Monoclinic EuNi2Au4 from first principles

The starting structure is that of CeAu6 (C2/c), with Ce replaced by Eu, and the Au on one of its sites replaced by Ni.

Method
VASP relaxed the atoms and the lattice in PBE+U, with PBE PAW potentials (Ni_pv, Eu, Au), a 520 eV cutoff, Gaussian smearing of 0.1 eV, U = 6 eV on Eu f and 5×5×3 k-points along the computed cell's own vectors. The spins are collinear and spin–orbit coupling is left out, so no moment has an orbital part. An atom's moment is the part within a sphere round it, so the atoms' moments needn't add up to the cell's. In a test, a search of spin orders like the one below ended with antiparallel spins for three in four known antiferromagnets, and with parallel ones for seven in eight ferromagnets.

Computing times, on virtual CPUs of a shared Intel Xeon server
Method | k-points | Work | Runs | Total CPU time
PBE+U (VASP) | 5×5×3 | 1 cell of 14 atoms, relaxed | 7 | 51 h
A total includes any relaxation, mostly from another method's geometry, and further runs for band edges, spin states, other properties or references, whose cells and meshes can differ.

The PBE+U formation energy is against the pure elements, each relaxed by the same method, and has no fitted corrections. In a test on known compounds, such values lay typically 0.05 eV per atom from measured enthalpies, and over 0.18 in one case of ten. It doesn't show whether the crystal is stable against other compounds.

Structure
The crystal is monoclinic, C2/c (No. 15), with a = 7.814 Å, b = 7.740 Å, c = 8.603 Å, β = 103.3°. These and the sites are of the conventional cell, and the computed one has 14 atoms.

Element | Site | Position | Spin moment in PBE+U (μB)
Ni | 8f | 0.3508, 0.1884, 0.1298 | −0.18
Eu | 4e | 0, 0.2688, 1/4 | 6.69
Au | 8f | 0.1046, 0.0919, 0.6261 | 0.00
Au | 8f | 0.3276, 0.0449, 0.4099 | −0.01

Results
Net spin moment of the 14-atom cell: PBE+U gives 13.37 μB
Formation energy: PBE+U gives −0.242 eV/atom
Volume: PBE+U gives 18.09 Å³ per atom

In PBE+U the state given has antiparallel spins that don't cancel, and no gap or one of under 0.1 eV. Its spins started with sizes of 1.5 μB on Ni and 7 μB on Eu. The crystal was first relaxed from a start with the spin of Eu opposed to those of the 3d metals, and two other patterns of signs were then tried at that geometry. The first state is the one given. The nearest other had antiparallel spins that cancel, and lay within 1 meV per atom of Eu of it, above or below. So small a difference leaves the true order open. The relaxation kept the symmetry of the atoms and their starting spins. Any distortions of under 0.02 Å were then averaged out.